Relaxed structures: Mg3Y3PdAuCu

One point defect at a time was put into Mg3Y3PdAuCu: Y vacancy; Y interstitial. The perfect cell has 27 atoms. Its lattice was held, and the atoms relaxed.

A neutral Y vacancy in Mg3Y3PdAuCu (P3), 27-atom cell, relaxed in r2SCAN:
26
Lattice="-3.7974 6.5774 3.9399 -3.7974 -6.5774 3.9399 7.5949 0 3.9399" pbc="T T T"
Pd -0.021 -0.028 1.924
Y 0.695 -2.175 3.854
Y 1.533 1.553 3.908
Y -3.184 4.426 3.937
Y -2.251 -4.926 3.961
Cu 3.706 -2.195 3.982
Y 5.306 0.385 3.959
Y -2.148 0.491 3.968
Cu -3.482 -2.194 4.09
Mg 1.949 4.383 5.688
Mg -4.821 -3.753 5.799
Mg -4.813 -0.618 5.781
Mg -0.886 2.85 5.811
Mg -0.875 5.914 5.826
Au 0.017 -4.462 5.89
Mg 5.603 -2.201 5.923
Pd 0.024 0.101 5.888
Au -3.83 2.191 5.859
Au 3.728 2.105 5.977
Mg 2.791 -3.718 6.128
Mg -1.66 -2.195 6.13
Mg 2.787 -0.686 6.136
Cu -3.802 -2.181 7.73
Y -2.176 0.6 7.839
Y 1.429 1.787 7.899
Pd -0.081 0.112 9.921

A neutral Y vacancy in Mg3Y3PdAuCu (P3), 27-atom cell, relaxed in PBEsol:
26
Lattice="-3.7601 6.5127 3.9054 -3.7601 -6.5127 3.9054 7.5202 0 3.9054" pbc="T T T"
Pd -0.019 -0.027 1.898
Y 0.689 -2.148 3.824
Y -2.224 -4.877 3.924
Cu 3.667 -2.171 3.947
Y 5.247 0.369 3.923
Y -2.115 0.473 3.934
Y 1.507 1.536 3.873
Y -3.149 4.388 3.891
Cu -3.408 -2.177 4.075
Mg 1.959 4.343 5.619
Mg -4.787 -3.733 5.737
Mg -4.793 -0.606 5.708
Pd 0.024 0.107 5.848
Au -3.79 2.172 5.792
Mg -0.891 2.817 5.756
Mg -0.881 5.864 5.773
Au 0.02 -4.424 5.851
Mg 5.566 -2.179 5.862
Au 3.688 2.073 5.926
Mg 2.755 -3.684 6.09
Mg -1.6 -2.168 6.114
Mg 2.744 -0.675 6.102
Cu -3.771 -2.157 7.652
Y -2.164 0.597 7.768
Y 1.392 1.778 7.83
Pd -0.085 0.12 9.83
